Relaxed structures: Ge7S3Se4

The S and Se atoms of Ge7S3Se4 were arranged in different patterns on the sites that they share. All patterns used one cell of 14 atoms with 7 of these sites, and the atoms and the lattice relaxed.

Ge7S3Se4 (R3m), R3m order with 29% unlike pairs, relaxed in PBE (CP2K):
{"group": "R3m", "cell": {"a": 3.917, "c": 72.23}, "sites": [["Ge", "3a", 0, 0, 0.0007], ["Ge", "3a", 0, 0, 0.1479], ["Ge", "3a", 0, 0, 0.2884], ["Ge", "3a", 0, 0, 0.4323], ["Ge", "3a", 0, 0, 0.5726], ["Ge", "3a", 0, 0, 0.7166], ["Ge", "3a", 0, 0, 0.8602], ["S", "3a", 0, 0, 0.2108], ["S", "3a", 0, 0, 0.4985], ["S", "3a", 0, 0, 0.639], ["Se", "3a", 0, 0, 0.0692], ["Se", "3a", 0, 0, 0.3534], ["Se", "3a", 0, 0, 0.785], ["Se", "3a", 0, 0, 0.9254]]}

Ge7S3Se4 (R3m), R3m order with 43% unlike pairs, relaxed in PBEsol (VASP):
{"group": "R3m", "cell": {"a": 3.852, "c": 67.992}, "sites": [["Ge", "3a", 0, 0, 0.0026], ["Ge", "3a", 0, 0, 0.1467], ["Ge", "3a", 0, 0, 0.2906], ["Ge", "3a", 0, 0, 0.4306], ["Ge", "3a", 0, 0, 0.5747], ["Ge", "3a", 0, 0, 0.7186], ["Ge", "3a", 0, 0, 0.8587], ["S", "3a", 0, 0, 0.0708], ["S", "3a", 0, 0, 0.4988], ["S", "3a", 0, 0, 0.6427], ["Se", "3a", 0, 0, 0.2131], ["Se", "3a", 0, 0, 0.3571], ["Se", "3a", 0, 0, 0.7851], ["Se", "3a", 0, 0, 0.9292]]}

Ge7S3Se4 (R3m), R3m order with 43% unlike pairs, relaxed in PBE (CP2K):
{"group": "R3m", "cell": {"a": 3.916, "c": 72.252}, "sites": [["Ge", "3a", 0, 0, 0.0035], ["Ge", "3a", 0, 0, 0.1474], ["Ge", "3a", 0, 0, 0.2912], ["Ge", "3a", 0, 0, 0.4316], ["Ge", "3a", 0, 0, 0.5756], ["Ge", "3a", 0, 0, 0.7193], ["Ge", "3a", 0, 0, 0.8597], ["S", "3a", 0, 0, 0.0699], ["S", "3a", 0, 0, 0.498], ["S", "3a", 0, 0, 0.6418], ["Se", "3a", 0, 0, 0.2124], ["Se", "3a", 0, 0, 0.3562], ["Se", "3a", 0, 0, 0.7844], ["Se", "3a", 0, 0, 0.9283]]}

Ge7S3Se4 (R3m), R3m order with 14% unlike pairs, relaxed in PBEsol (VASP):
{"group": "R3m", "cell": {"a": 3.852, "c": 67.987}, "sites": [["Ge", "3a", 0, 0, 0.0033], ["Ge", "3a", 0, 0, 0.147], ["Ge", "3a", 0, 0, 0.2874], ["Ge", "3a", 0, 0, 0.435], ["Ge", "3a", 0, 0, 0.5714], ["Ge", "3a", 0, 0, 0.7191], ["Ge", "3a", 0, 0, 0.8592], ["S", "3a", 0, 0, 0.2115], ["S", "3a", 0, 0, 0.4993], ["S", "3a", 0, 0, 0.7872], ["Se", "3a", 0, 0, 0.0736], ["Se", "3a", 0, 0, 0.3577], ["Se", "3a", 0, 0, 0.6419], ["Se", "3a", 0, 0, 0.9259]]}

Ge7S3Se4 (R3m), R3m order with 14% unlike pairs, relaxed in PBE (CP2K):
{"group": "R3m", "cell": {"a": 3.917, "c": 72.215}, "sites": [["Ge", "3a", 0, 0, 0.0042], ["Ge", "3a", 0, 0, 0.1477], ["Ge", "3a", 0, 0, 0.2884], ["Ge", "3a", 0, 0, 0.4355], ["Ge", "3a", 0, 0, 0.5726], ["Ge", "3a", 0, 0, 0.7199], ["Ge", "3a", 0, 0, 0.8601], ["S", "3a", 0, 0, 0.2108], ["S", "3a", 0, 0, 0.4984], ["S", "3a", 0, 0, 0.786], ["Se", "3a", 0, 0, 0.0725], ["Se", "3a", 0, 0, 0.3568], ["Se", "3a", 0, 0, 0.6411], ["Se", "3a", 0, 0, 0.9253]]}
